InYSn2 (P4/mmm)

This crystal was modelled from MgYSn2 (P4/mmm) by replacing Mg by In.

How was it computed?
We optimised the atoms and lattice with plane-wave r2SCAN in our DFT code, keeping the symmetry. For comparison we relaxed it with the hybrid HSE06 (our DFT code), PBEsol (our DFT code) and the machine-learned potential PET-MAD-S 1.6.

Computing times, on virtual CPUs of a shared AMD EPYC server
Method | k-points | One run
r2SCAN (our DFT code) | 8×8×9 | 30 s on 1 CPU
r2SCAN (VASP) | 8×8×9 | not given
PBEsol (our DFT code) | 8×8×9 | 32 s on 1 CPU
SCAN (VASP) | 8×8×9 | not given
r2SCAN-L (VASP) | 8×8×9 | not given
HSE06 (our DFT code) | 7×7×7 | 24 s on 4 CPUs
PET-MAD-S 1.6 | n/a | under 1 s on 1 CPU
One run is the wall time to compute the 4-atom cell from scratch, at fixed geometry with those k-points, plus any analysis of its bands, orbitals and charges, which differs between methods.

HSE06 tends to make a metal's bands too wide and its moments too large, so a GGA is often nearer to measurement. The density of states is a broadened average over interpolated bands, and can be 20% or more from the value at the Fermi level itself.

Where are the atoms?
data_InYSn2
_symmetry_space_group_name_H-M 'P4/mmm'
_symmetry_Int_Tables_number 123
_cell_length_a 4.695
_cell_length_b 4.695
_cell_length_c 4.622
_cell_angle_alpha 90
_cell_angle_beta 90
_cell_angle_gamma 90
loop_
_atom_site_label
_atom_site_fract_x
_atom_site_fract_y
_atom_site_fract_z
In1 0.5 0.5 0
Y1 0 0 0
Sn1 0 0.5 0.5

What does the calculation predict?
Property | r2SCAN | HSE06 | PBEsol | PET-MAD-S 1.6
Formation energy (eV/atom) | −0.471 | −0.478 | −0.528 | −0.462
Volume per atom (Å³) | 25.47 | 25.44 | 24.65 | 25.45
Bulk modulus (GPa) | n/a | 61 | 65 | 53
Density of states at E_F (states/eV per atom) | 0.40 | 0.46 | 0.42 | n/a
Shear modulus (GPa) | n/a | 23 | 23 | 16
Debye temperature from elasticity (K) | n/a | 202 | 202 | 169
Highest phonon at Γ (cm⁻¹) | 156 | 162 | 160 | 153

It has no band gap in r2SCAN, and the states at the Fermi level are mainly Sn p and Y d. It has none in HSE06 either. Local-orbital vdW-DF in the program SIESTA disagrees on the volume per atom, giving 27.74 Å³.

What is known of its stability?
At 0 K, r2SCAN finds no imaginary vibration at the zone centre.